Tetragonal Ti4CoSi from first principles

This crystal was modelled from Ta4CoSi (I422) by replacing Ta by Ti.

How was it computed?
r2SCAN: meta-GGA DFT (our DFT code), gave the structure
PBEsol: plane-wave DFT (our DFT code), relaxed for itself

Computing times, on virtual CPUs of a shared AMD EPYC server
Method | k-points | One run
r2SCAN (our DFT code) | 10×10×10 | 72 s on 1 CPU
PBEsol (our DFT code) | 10×10×10 | 53 s on 1 CPU
LAK (VASP) | 10×10×10 | not given
HSE06 (our DFT code) | 8×8×8 | 80 s on 6 CPUs
One run is the wall time to compute the 6-atom cell from scratch, at fixed geometry with those k-points, plus any analysis of its bands, orbitals and charges, which differs between methods.

The properties listed below are for a state with no moment on Co. The plasma energy is the unscreened one, from the bands' slopes on the Fermi surface, which was sampled on a fine grid of its own, and not on the k-mesh. It is not the plasmon's energy, which is shifted by transitions between bands. Among metals that have been measured, Drude fits to optical data mostly come within 10% of such values for simple and noble metals. They are up to about 40% lower for transition metals and their compounds, and lower still for strongly correlated ones. The mean over directions is a root mean square, and can be far from the value in any one direction: here the values in the basal plane and along c differ by a factor of up to 2.2. The product ρλ of resistivity and mean free path follows from the Fermi surface alone, which was sampled on a fine grid of its own, and not on the k-mesh. It assumes one mean free path λ for all electrons, and gives neither ρ nor λ by itself. The smaller it is, the less resistivity a thin film's or wire's surfaces add. As a guide to real films it is rough: among metals that have been measured, fits to resistivity against thickness match it for some, and are larger for most, at times tenfold. The mean over directions is a harmonic one, and can be far from the value in any one direction: here the values in the basal plane and along c differ by a factor of up to 3.5.

Where are the atoms?
The crystal is tetragonal (I422). Its primitive cell in extended XYZ format, in Å:
6
Lattice="-3.029 3.029 2.4542 3.029 -3.029 2.4542 3.029 3.029 -2.4542" pbc="T T T"
Si 0 0 2.454
Co 0 0 0
Ti 0.966 3.995 1.227
Ti 2.063 0.966 1.227
Ti -0.966 2.063 1.227
Ti 3.995 -0.966 1.227

What is known of its stability?
At 0 K, PBEsol finds it unstable, with imaginary vibration at the zone centre (down to 44i cm⁻¹).

What does the calculation predict?
Method | Formation energy (eV/atom) | Volume per atom (Å³) | Drude plasma energy (mean over directions), in eV | Resistivity times mean free path, ρλ (mean over directions), in 10⁻¹⁶ Ω m²
r2SCAN | −0.407 | 15.01 | 2.62 | 16.0
PBEsol | −0.471 | 14.68 | 2.53 | 15.9

It has no band gap in r2SCAN, and the states at the Fermi level are mainly Ti d. It has none in HSE06 either.